Relaxed structures from a DFT study of P on Al's site in AlAs (F-43m); neutral

They can include metastable forms, forms that only their symmetry keeps from distorting, and reference structures, such as a clean host or a free molecule. Many lattices were held, and may come from another functional.

A supercell with the defect (31 Al, 32 As and 1 P atoms), relaxed in r2SCAN:
64
Lattice="0 11.3537 0 -11.3537 0 0 0 0 11.3537" pbc="T T T"
Al -5.678 -0.001 0.001
P 0 0 0
Al -2.848 2.846 0.009
Al -5.678 5.676 0.001
Al -0.001 5.676 0.001
Al -8.507 8.506 0.008
As -4.261 1.419 1.421
As -7.094 4.259 1.42
As -1.421 4.26 1.421
As -9.934 7.093 1.421
As -4.261 7.093 1.42
As -7.094 9.933 1.421
As -9.896 1.458 1.459
As -1.459 9.895 1.459
Al -2.848 0.007 2.848
Al -5.68 2.839 2.84
Al -0.009 2.846 2.848
Al -8.515 5.673 2.84
Al -2.84 5.679 2.84
Al -11.347 8.506 2.847
Al -5.675 8.514 2.84
Al -8.508 11.345 2.847
As -7.095 1.419 4.261
As -1.421 1.419 4.261
As -9.935 4.259 4.261
As -4.258 4.257 4.258
As -7.097 7.095 4.258
As -1.42 7.093 4.261
As -9.934 9.933 4.261
As -4.261 9.933 4.261
Al -5.678 0 5.677
Al -0.001 -0.001 5.678
Al -8.515 2.839 5.675
Al -2.84 2.839 5.68
Al -5.678 5.676 5.678
Al -0.001 5.676 5.677
Al -8.515 8.514 5.68
Al -2.84 8.514 5.675
As -9.934 1.419 7.094
As -4.261 1.419 7.094
As -7.097 4.257 7.097
As -1.42 4.259 7.094
As -9.935 7.093 7.094
As -4.258 7.095 7.097
As -7.094 9.933 7.094
As -1.421 9.933 7.094
Al -8.507 0.007 8.507
Al -11.346 2.846 8.507
Al -5.675 2.839 8.515
Al -8.515 5.679 8.515
Al -2.84 5.673 8.515
Al -5.68 8.514 8.515
Al -0.008 8.506 8.508
Al -2.848 11.345 8.508
As -7.094 1.419 9.934
As -1.46 1.459 9.895
As -9.934 4.26 9.934
As -4.261 4.259 9.935
As -7.094 7.093 9.935
As -1.421 7.093 9.934
As -9.895 9.894 9.896
As -4.261 9.933 9.934
Al -8.508 2.846 11.346
Al -2.847 8.506 11.347

A supercell with the defect (107 Al, 108 As and 1 P atoms), relaxed in r2SCAN:
216
Lattice="0 17.0306 0 -17.0306 0 0 0 0 17.0306" pbc="T T T"
Al -11.351 0 0
Al -5.679 0 0
P 0 0 0
Al -8.515 2.839 0
Al -2.849 2.849 0.008
Al -11.349 5.682 0
Al -5.682 5.682 0
Al 0 5.679 0
Al -14.191 8.515 0
Al -8.515 8.515 0
Al -2.839 8.515 0
Al -11.349 11.349 0
Al -5.682 11.349 0
Al 0 11.351 0
Al -14.182 14.182 0.008
Al -8.515 14.192 0
As -9.934 1.419 1.42
As -4.261 1.42 1.42
As -12.767 4.263 1.419
As -7.097 4.259 1.42
As -1.42 4.261 1.42
As -15.611 7.096 1.42
As -9.932 7.098 1.421
As -4.259 7.097 1.42
As -12.772 9.933 1.42
As -7.099 9.932 1.421
As -1.42 9.934 1.42
As -15.611 12.769 1.42
As -9.933 12.772 1.42
As -4.263 12.767 1.419
As -12.77 15.61 1.42
As -7.097 15.611 1.42
As -15.568 1.462 1.463
As -1.462 15.568 1.463
Al -8.515 0 2.839
Al -2.849 0.008 2.849
Al -11.354 2.839 2.838
Al -5.68 2.84 2.84
Al -0.008 2.849 2.849
Al -14.192 5.677 2.838
Al -8.515 5.677 2.839
Al -2.84 5.68 2.84
Al -11.353 8.515 2.839
Al -5.677 8.516 2.839
Al 0 8.515 2.839
Al -14.19 11.351 2.84
Al -8.515 11.353 2.839
Al -2.838 11.354 2.838
Al -17.022 14.182 2.849
Al -11.351 14.191 2.84
Al -5.677 14.192 2.838
Al -14.182 17.023 2.849
As -12.767 1.418 4.264
As -7.097 1.42 4.259
As -1.42 1.42 4.261
As -15.612 4.263 4.264
As -9.935 4.258 4.258
As -4.258 4.258 4.258
As -12.773 7.096 4.258
As -7.096 7.096 4.258
As -1.42 7.097 4.259
As -15.611 9.933 4.259
As -9.935 9.934 4.258
As -4.258 9.935 4.258
As -12.773 12.772 4.258
As -7.096 12.773 4.258
As -1.419 12.767 4.264
As -15.611 15.61 4.261
As -9.933 15.611 4.259
As -4.263 15.612 4.264
Al -11.349 0 5.682
Al -5.682 0 5.682
Al 0 0 5.679
Al -14.192 2.839 5.677
Al -8.515 2.839 5.677
Al -2.84 2.84 5.68
Al -11.354 5.677 5.677
Al -5.677 5.678 5.677
Al 0 5.682 5.682
Al -14.191 8.515 5.677
Al -8.515 8.515 5.677
Al -2.839 8.516 5.677
Al 0 11.349 5.682
Al -11.353 11.353 5.677
Al -5.677 11.354 5.677
Al -14.19 14.191 5.68
Al -8.515 14.191 5.677
Al -2.838 14.192 5.677
As -15.611 1.419 7.097
As -9.932 1.42 7.099
As -4.259 1.42 7.097
As -12.773 4.258 7.096
As -7.096 4.258 7.096
As -1.42 4.259 7.097
As -15.61 7.098 7.099
As -9.935 7.096 7.096
As -4.258 7.096 7.096
As -12.772 9.934 7.096
As -7.096 9.934 7.096
As -1.421 9.932 7.099
As -15.611 12.772 7.097
As -9.935 12.772 7.096
As -4.258 12.773 7.096
As -12.772 15.611 7.097
As -7.099 15.61 7.099
As -1.42 15.611 7.097
Al -14.191 0 8.515
Al -8.515 0 8.515
Al -2.839 0 8.515
Al -11.353 2.839 8.515
Al -5.677 2.839 8.515
Al 0 2.839 8.515
Al -14.191 5.677 8.515
Al -8.515 5.677 8.515
Al -2.839 5.677 8.515
Al -11.353 8.515 8.515
Al -5.677 8.515 8.515
Al 0 8.515 8.515
Al -14.191 11.353 8.515
Al -8.515 11.353 8.515
Al -2.839 11.353 8.515
Al -11.353 14.191 8.515
Al -5.677 14.191 8.515
Al 0 14.192 8.515
As -12.772 1.42 9.933
As -7.099 1.42 9.932
As -1.42 1.419 9.934
As -15.611 4.259 9.933
As -9.935 4.258 9.935
As -4.258 4.258 9.935
As -12.772 7.096 9.935
As -7.096 7.096 9.935
As -1.421 7.098 9.932
As -15.61 9.932 9.932
As -9.935 9.934 9.935
As -4.258 9.934 9.935
As -12.773 12.773 9.935
As -7.096 12.772 9.935
As -1.42 12.772 9.933
As -15.611 15.611 9.934
As -9.932 15.61 9.932
As -4.259 15.611 9.933
Al -11.349 0 11.349
Al -5.682 0 11.349
Al 0 5.682 11.349
Al 0 11.349 11.349
Al 0 0 11.351
Al -14.19 2.84 11.351
Al -8.515 2.839 11.353
Al -2.838 2.839 11.354
Al -11.353 5.678 11.353
Al -5.677 5.677 11.354
Al -14.191 8.516 11.353
Al -8.515 8.515 11.353
Al -2.839 8.515 11.353
Al -11.354 11.354 11.354
Al -5.677 11.353 11.353
Al -14.192 14.192 11.354
Al -8.515 14.191 11.353
Al -2.84 14.191 11.351
As -15.611 1.42 12.77
As -9.933 1.42 12.772
As -4.263 1.418 12.767
As -12.773 4.258 12.773
As -7.096 4.258 12.773
As -1.419 4.263 12.767
As -15.611 7.097 12.772
As -9.935 7.096 12.772
As -4.258 7.096 12.773
As -12.773 9.935 12.773
As -7.096 9.934 12.772
As -1.42 9.933 12.772
As -15.612 12.767 12.767
As -9.935 12.773 12.773
As -4.258 12.772 12.773
As -12.767 15.612 12.767
As -7.097 15.611 12.772
As -1.42 15.61 12.77
Al -14.182 0.008 14.182
Al -8.515 0 14.191
Al -17.022 2.849 14.182
Al -11.351 2.84 14.19
Al -5.677 2.839 14.192
Al -14.19 5.68 14.19
Al -8.515 5.677 14.191
Al -2.838 5.677 14.192
Al -11.353 8.516 14.191
Al -5.677 8.515 14.191
Al 0 8.515 14.191
Al -14.192 11.354 14.192
Al -8.515 11.353 14.191
Al -2.84 11.351 14.19
Al -11.354 14.192 14.192
Al -5.68 14.191 14.19
Al -0.008 14.182 14.182
Al -2.849 17.023 14.182
As -12.77 1.42 15.611
As -7.097 1.419 15.611
As -1.462 1.462 15.568
As -15.611 4.261 15.611
As -9.933 4.259 15.611
As -4.263 4.263 15.612
As -12.772 7.097 15.611
As -7.099 7.098 15.61
As -1.42 7.096 15.611
As -15.611 9.934 15.611
As -9.932 9.932 15.61
As -4.259 9.933 15.611
As -12.767 12.767 15.612
As -7.097 12.772 15.611
As -1.42 12.769 15.611
As -15.568 15.568 15.568
As -9.934 15.611 15.611
As -4.261 15.61 15.611
Al -14.182 2.849 17.022
Al -2.849 14.182 17.022

A supercell with the defect (31 Al, 32 As and 1 P atoms), relaxed in HSE06 with r2SCAN's correction to the forces for the k-mesh:
64
Lattice="0 11.3524 0 -11.3524 0 0 0 0 11.3524" pbc="T T T"
Al -5.676 0 0
P 0 0 0
Al -2.845 2.846 0.007
Al -5.676 5.677 0
Al 0 5.677 0
Al -8.507 8.508 0.007
As -4.26 1.419 1.42
As -7.094 4.258 1.42
As -1.42 4.259 1.42
As -9.933 7.092 1.42
As -4.259 7.093 1.42
As -7.093 9.932 1.42
As -9.902 1.45 1.451
As -1.451 9.901 1.451
Al -2.845 0.008 2.845
Al -5.678 2.839 2.838
Al -0.007 2.846 2.845
Al -8.513 5.674 2.838
Al -2.838 5.679 2.838
Al -11.344 8.508 2.845
Al -5.673 8.514 2.838
Al -8.507 11.345 2.845
As -7.094 1.419 4.259
As -1.42 1.419 4.26
As -9.934 4.258 4.259
As -4.257 4.256 4.257
As -7.096 7.095 4.257
As -1.42 7.093 4.259
As -9.933 9.932 4.26
As -4.259 9.933 4.259
Al -5.676 0 5.676
Al 0 0 5.676
Al -8.513 2.839 5.673
Al -2.838 2.839 5.678
Al -5.676 5.677 5.676
Al 0 5.677 5.676
Al -8.513 8.514 5.678
Al -2.838 8.514 5.673
As -9.933 1.419 7.093
As -4.259 1.419 7.094
As -7.096 4.256 7.096
As -1.42 4.258 7.094
As -9.934 7.093 7.094
As -4.257 7.095 7.096
As -7.094 9.933 7.094
As -1.42 9.932 7.093
Al -8.507 0.008 8.507
Al -11.344 2.846 8.507
Al -5.673 2.839 8.513
Al -8.513 5.679 8.513
Al -2.838 5.674 8.513
Al -5.678 8.514 8.513
Al -0.007 8.508 8.507
Al -2.845 11.345 8.507
As -7.093 1.419 9.933
As -1.451 1.45 9.902
As -9.933 4.259 9.933
As -4.259 4.258 9.934
As -7.094 7.093 9.934
As -1.42 7.092 9.933
As -9.902 9.901 9.902
As -4.26 9.932 9.933
Al -8.507 2.846 11.344
Al -2.845 8.508 11.344

A supercell with the defect (31 Al, 32 As and 1 P atoms), relaxed in PBEsol with r2SCAN's correction to the forces for the k-mesh:
64
Lattice="0 11.3638 0 -11.3638 0 0 0 0 11.3638" pbc="T T T"
Al -5.681 0 0
P 0 0 0
Al -2.847 2.848 0.008
Al -5.681 5.682 0
Al 0 5.682 0
Al -8.516 8.517 0.008
As -9.916 1.448 1.449
As -4.265 1.421 1.422
As -7.102 4.261 1.421
As -1.422 4.264 1.422
As -9.943 7.099 1.422
As -4.262 7.101 1.421
As -7.1 9.942 1.422
As -1.449 9.915 1.449
Al -2.847 0.009 2.847
Al -5.685 2.842 2.842
Al -0.008 2.848 2.847
Al -8.521 5.679 2.842
Al -2.842 5.686 2.842
Al -11.355 8.517 2.847
Al -5.678 8.522 2.842
Al -8.516 11.355 2.847
As -7.102 1.42 4.262
As -1.422 1.421 4.265
As -9.944 4.261 4.262
As -4.262 4.261 4.262
As -7.103 7.102 4.262
As -1.42 7.101 4.262
As -9.943 9.942 4.265
As -4.262 9.943 4.262
Al -5.681 0 5.681
Al 0 0 5.681
Al -8.521 2.842 5.678
Al -2.842 2.842 5.685
Al -5.681 5.682 5.681
Al 0 5.682 5.681
Al -8.521 8.522 5.685
Al -2.842 8.522 5.678
As -9.943 1.421 7.1
As -4.262 1.42 7.102
As -7.103 4.261 7.103
As -1.42 4.261 7.102
As -9.944 7.101 7.102
As -4.262 7.102 7.103
As -7.102 9.943 7.102
As -1.422 9.942 7.1
Al -8.516 0.009 8.516
Al -11.355 2.848 8.516
Al -5.678 2.842 8.521
Al -8.521 5.686 8.521
Al -2.842 5.679 8.521
Al -5.685 8.522 8.521
Al -0.008 8.517 8.516
Al -2.847 11.355 8.516
As -7.1 1.421 9.943
As -1.449 1.448 9.916
As -9.943 4.264 9.943
As -4.262 4.261 9.944
As -7.102 7.101 9.944
As -1.422 7.099 9.943
As -9.916 9.915 9.916
As -4.265 9.942 9.943
Al -8.516 2.848 11.355
Al -2.847 8.517 11.355
